Relaxed structures: ScCuZrSe4

In ScCuZrSe4, one Sc atom in 4 was replaced by Sr, Y or Cd. All runs used one cell of 28 atoms, in which the atoms and the lattice relaxed.

ScCuZrSe4 (Imma), relaxed in HSE06:
{"group": "Imma", "cell": {"a": 7.749, "b": 7.752, "c": 10.971}, "sites": [["Cu", "4e", 0, 0.25, 0.6197], ["Sc", "4a", 0, 0, 0], ["Se", "8h", 0, 0.0074, 0.2478], ["Se", "8i", 0.2415, 0.25, 0.0062], ["Zr", "4c", 0.25, 0.25, 0.25]]}

ScCuZrSe4 (Imma), relaxed in HISS:
{"group": "Imma", "cell": {"a": 7.737, "b": 7.748, "c": 10.966}, "sites": [["Cu", "4e", 0, 0.25, 0.369], ["Sc", "4d", 0.25, 0.25, 0.75], ["Se", "8h", 0, 0.009, 0.7565], ["Se", "8i", 0.2421, 0.25, 0.9976], ["Zr", "4a", 0, 0, 0]]}

Sr substituting for Sc in ScCuZrSe4 (Imma), 1 in 4, relaxed in r2SCAN:
{"group": "P2/m", "cell": {"a": 7.839, "b": 7.755, "c": 11.062, "beta": 91.4}, "sites": [["Cu", "2m", 0.2514, 0, 0.6164], ["Cu", "2n", 0.254, 0.5, 0.8774], ["Sc", "1a", 0, 0, 0], ["Sc", "1f", 0, 0.5, 0.5], ["Sc", "1h", 0.5, 0.5, 0.5], ["Se", "2m", 0.0032, 0, 0.7516], ["Se", "2m", 0.4771, 0, 0.272], ["Se", "2n", 0.002, 0.5, 0.7424], ["Se", "2n", 0.4891, 0.5, 0.2523], ["Se", "4o", 0.226, 0.2611, 0.0146], ["Se", "4o", 0.2485, 0.2606, 0.4982], ["Sr", "1d", 0.5, 0, 0], ["Zr", "4o", 0.2418, 0.2494, 0.2528]]}

Sr substituting for Sc in ScCuZrSe4 (Imma), 1 in 4, relaxed in PBEsol:
{"group": "P2/m", "cell": {"a": 7.754, "b": 7.651, "c": 10.93, "beta": 91.46}, "sites": [["Cu", "2m", 0.2513, 0, 0.6186], ["Cu", "2n", 0.2579, 0.5, 0.8761], ["Sc", "1a", 0, 0, 0], ["Sc", "1f", 0, 0.5, 0.5], ["Sc", "1h", 0.5, 0.5, 0.5], ["Se", "2m", 0.0061, 0, 0.7514], ["Se", "2m", 0.4767, 0, 0.2735], ["Se", "2n", 0.0054, 0.5, 0.743], ["Se", "2n", 0.4896, 0.5, 0.2515], ["Se", "4o", 0.2248, 0.2633, 0.0143], ["Se", "4o", 0.2487, 0.2595, 0.4999], ["Sr", "1d", 0.5, 0, 0], ["Zr", "4o", 0.2404, 0.2498, 0.2536]]}

Sr substituting for Sc in ScCuZrSe4 (Imma), 1 in 4, relaxed in r2SCAN+D3(BJ)-ATM:
{"group": "P2/m", "cell": {"a": 7.8, "b": 7.72, "c": 11.01, "beta": 91.39}, "sites": [["Cu", "2m", 0.2508, 0, 0.617], ["Cu", "2n", 0.2554, 0.5, 0.8768], ["Sc", "1a", 0, 0, 0], ["Sc", "1f", 0, 0.5, 0.5], ["Sc", "1h", 0.5, 0.5, 0.5], ["Se", "2m", 0.0041, 0, 0.7515], ["Se", "2m", 0.4778, 0, 0.2721], ["Se", "2n", 0.0031, 0.5, 0.7426], ["Se", "2n", 0.4897, 0.5, 0.2521], ["Se", "4o", 0.2262, 0.2616, 0.0141], ["Se", "4o", 0.2485, 0.2601, 0.4987], ["Sr", "1d", 0.5, 0, 0], ["Zr", "4o", 0.2417, 0.2495, 0.2529]]}

Sr substituting for Sc in ScCuZrSe4 (Imma), 1 in 4, relaxed in HSE06:
{"group": "P2/m", "cell": {"a": 7.882, "b": 7.754, "c": 11.093, "beta": 91.8}, "sites": [["Cu", "2m", 0.2514, 0, 0.6164], ["Cu", "2n", 0.256, 0.5, 0.8769], ["Sc", "1a", 0, 0, 0], ["Sc", "1f", 0, 0.5, 0.5], ["Sc", "1h", 0.5, 0.5, 0.5], ["Se", "2m", 0.0016, 0, 0.7524], ["Se", "2m", 0.4733, 0, 0.2719], ["Se", "2n", 0.0002, 0.5, 0.7417], ["Se", "2n", 0.4853, 0.5, 0.2531], ["Se", "4o", 0.2252, 0.2597, 0.0166], ["Se", "4o", 0.2485, 0.2625, 0.4971], ["Sr", "1d", 0.5, 0, 0], ["Zr", "4o", 0.2409, 0.2491, 0.2528]]}

Y substituting for Sc in ScCuZrSe4 (Imma), 1 in 4, relaxed in r2SCAN:
{"group": "P2/m", "cell": {"a": 7.799, "b": 7.737, "c": 10.979, "beta": 90.51}, "sites": [["Cu", "2m", 0.2489, 0, 0.619], ["Cu", "2n", 0.2527, 0.5, 0.8764], ["Sc", "1a", 0, 0, 0], ["Sc", "1f", 0, 0.5, 0.5], ["Sc", "1h", 0.5, 0.5, 0.5], ["Se", "2m", 0.0023, 0, 0.249], ["Se", "2m", 0.4881, 0, 0.259], ["Se", "2n", 0.0021, 0.5, 0.2537], ["Se", "2n", 0.4917, 0.5, 0.2516], ["Se", "4o", 0.2395, 0.2512, 0.008], ["Se", "4o", 0.2494, 0.2582, 0.4969], ["Y", "1d", 0.5, 0, 0], ["Zr", "4o", 0.2457, 0.2506, 0.2526]]}

Y substituting for Sc in ScCuZrSe4 (Imma), 1 in 4, relaxed in PBEsol:
{"group": "P2/m", "cell": {"a": 7.724, "b": 7.636, "c": 10.847, "beta": 90.57}, "sites": [["Cu", "2m", 0.2488, 0, 0.6205], ["Cu", "2n", 0.2534, 0.5, 0.8752], ["Sc", "1a", 0, 0, 0], ["Sc", "1f", 0, 0.5, 0.5], ["Sc", "1h", 0.5, 0.5, 0.5], ["Se", "2m", 0.0008, 0, 0.2495], ["Se", "2m", 0.489, 0, 0.26], ["Se", "2n", 0.0001, 0.5, 0.2531], ["Se", "2n", 0.4931, 0.5, 0.2511], ["Se", "4o", 0.239, 0.2528, 0.0074], ["Se", "4o", 0.2495, 0.2573, 0.4985], ["Y", "1d", 0.5, 0, 0], ["Zr", "4o", 0.2455, 0.2508, 0.253]]}

Y substituting for Sc in ScCuZrSe4 (Imma), 1 in 4, relaxed in r2SCAN+D3(BJ)-ATM:
{"group": "P2/m", "cell": {"a": 7.764, "b": 7.705, "c": 10.929, "beta": 90.52}, "sites": [["Cu", "2m", 0.2485, 0, 0.6193], ["Cu", "2n", 0.2529, 0.5, 0.876], ["Sc", "1a", 0, 0, 0], ["Sc", "1f", 0, 0.5, 0.5], ["Sc", "1h", 0.5, 0.5, 0.5], ["Se", "2m", 0.0017, 0, 0.2491], ["Se", "2m", 0.4889, 0, 0.2593], ["Se", "2n", 0.0014, 0.5, 0.2535], ["Se", "2n", 0.4924, 0.5, 0.2515], ["Se", "4o", 0.2395, 0.2517, 0.0076], ["Se", "4o", 0.2494, 0.2579, 0.4974], ["Y", "1d", 0.5, 0, 0], ["Zr", "4o", 0.2458, 0.2506, 0.2526]]}

Y substituting for Sc in ScCuZrSe4 (Imma), 1 in 4, relaxed in HSE06:
{"group": "P2/m", "cell": {"a": 7.817, "b": 7.763, "c": 11.033, "beta": 90.57}, "sites": [["Cu", "2m", 0.249, 0, 0.6181], ["Cu", "2n", 0.2534, 0.5, 0.8771], ["Sc", "1a", 0, 0, 0], ["Sc", "1f", 0, 0.5, 0.5], ["Sc", "1h", 0.5, 0.5, 0.5], ["Se", "2m", 0.0047, 0, 0.2477], ["Se", "2m", 0.485, 0, 0.258], ["Se", "2n", 0.0044, 0.5, 0.2549], ["Se", "2n", 0.4884, 0.5, 0.2528], ["Se", "4o", 0.2392, 0.2493, 0.0102], ["Se", "4o", 0.2494, 0.2603, 0.4951], ["Y", "1d", 0.5, 0, 0], ["Zr", "4o", 0.2452, 0.2505, 0.2526]]}

Y substituting for Sc in ScCuZrSe4 (Imma), 1 in 4, relaxed in HISS:
{"group": "P2/m", "cell": {"a": 7.807, "b": 7.757, "c": 11.032, "beta": 90.58}, "sites": [["Cu", "2m", 0.249, 0, 0.6174], ["Cu", "2n", 0.2531, 0.5, 0.8775], ["Sc", "1a", 0, 0, 0], ["Sc", "1f", 0, 0.5, 0.5], ["Sc", "1h", 0.5, 0.5, 0.5], ["Se", "2m", 0.0051, 0, 0.2474], ["Se", "2m", 0.4846, 0, 0.2576], ["Se", "2n", 0.0049, 0.5, 0.2552], ["Se", "2n", 0.488, 0.5, 0.2531], ["Se", "4o", 0.2392, 0.2487, 0.0106], ["Se", "4o", 0.2494, 0.2608, 0.4945], ["Y", "1d", 0.5, 0, 0], ["Zr", "4o", 0.2453, 0.2505, 0.2526]]}

Cd substituting for Sc in ScCuZrSe4 (Imma), 1 in 4, relaxed in r2SCAN:
{"group": "P2/m", "cell": {"a": 7.728, "b": 7.725, "c": 11.001, "beta": 90.11}, "sites": [["Cd", "1d", 0.5, 0, 0], ["Cu", "2m", 0.2496, 0, 0.6176], ["Cu", "2n", 0.2482, 0.5, 0.8799], ["Sc", "1a", 0, 0, 0], ["Sc", "1f", 0, 0.5, 0.5], ["Sc", "1h", 0.5, 0.5, 0.5], ["Se", "2m", 0.0026, 0, 0.2483], ["Se", "2m", 0.4907, 0, 0.2607], ["Se", "2n", 0.004, 0.5, 0.254], ["Se", "2n", 0.4964, 0.5, 0.2521], ["Se", "4o", 0.2426, 0.2498, 0.0073], ["Se", "4o", 0.249, 0.2577, 0.4956], ["Zr", "4o", 0.2507, 0.2485, 0.2495]]}

Cd substituting for Sc in ScCuZrSe4 (Imma), 1 in 4, relaxed in PBEsol:
{"group": "P2/m", "cell": {"a": 7.654, "b": 7.627, "c": 10.868, "beta": 90.22}, "sites": [["Cd", "1d", 0.5, 0, 0], ["Cu", "2m", 0.2496, 0, 0.6193], ["Cu", "2n", 0.2505, 0.5, 0.8787], ["Sc", "1a", 0, 0, 0], ["Sc", "1f", 0, 0.5, 0.5], ["Sc", "1h", 0.5, 0.5, 0.5], ["Se", "2m", 0.0002, 0, 0.2488], ["Se", "2m", 0.4904, 0, 0.2619], ["Se", "2n", 0.0012, 0.5, 0.2534], ["Se", "2n", 0.4969, 0.5, 0.2516], ["Se", "4o", 0.2422, 0.2511, 0.0067], ["Se", "4o", 0.2491, 0.2567, 0.4974], ["Zr", "4o", 0.2493, 0.249, 0.2504]]}

Cd substituting for Sc in ScCuZrSe4 (Imma), 1 in 4, relaxed in r2SCAN+D3(BJ)-ATM:
{"group": "P2/m", "cell": {"a": 7.691, "b": 7.692, "c": 10.952, "beta": 90.09}, "sites": [["Cd", "1d", 0.5, 0, 0], ["Cu", "2m", 0.2494, 0, 0.6178], ["Cu", "2n", 0.2486, 0.5, 0.8794], ["Sc", "1a", 0, 0, 0], ["Sc", "1f", 0, 0.5, 0.5], ["Sc", "1h", 0.5, 0.5, 0.5], ["Se", "2m", 0.0017, 0, 0.2484], ["Se", "2m", 0.4915, 0, 0.2606], ["Se", "2n", 0.0031, 0.5, 0.2539], ["Se", "2n", 0.4971, 0.5, 0.252], ["Se", "4o", 0.2427, 0.2502, 0.0068], ["Se", "4o", 0.2491, 0.2573, 0.496], ["Zr", "4o", 0.2506, 0.2485, 0.2494]]}

Cd substituting for Sc in ScCuZrSe4 (Imma), 1 in 4, relaxed in HSE06:
{"group": "P2/m", "cell": {"a": 7.748, "b": 7.737, "c": 11.039, "beta": 90.07}, "sites": [["Cd", "1d", 0.5, 0, 0], ["Cu", "2m", 0.2498, 0, 0.6169], ["Cu", "2n", 0.2487, 0.5, 0.8798], ["Sc", "1a", 0, 0, 0], ["Sc", "1f", 0, 0.5, 0.5], ["Sc", "1h", 0.5, 0.5, 0.5], ["Se", "2m", 0.0044, 0, 0.2477], ["Se", "2m", 0.4879, 0, 0.261], ["Se", "2n", 0.0061, 0.5, 0.2547], ["Se", "2n", 0.4941, 0.5, 0.2531], ["Se", "4o", 0.2421, 0.2485, 0.0092], ["Se", "4o", 0.2489, 0.2595, 0.4941], ["Zr", "4o", 0.2506, 0.2482, 0.249]]}
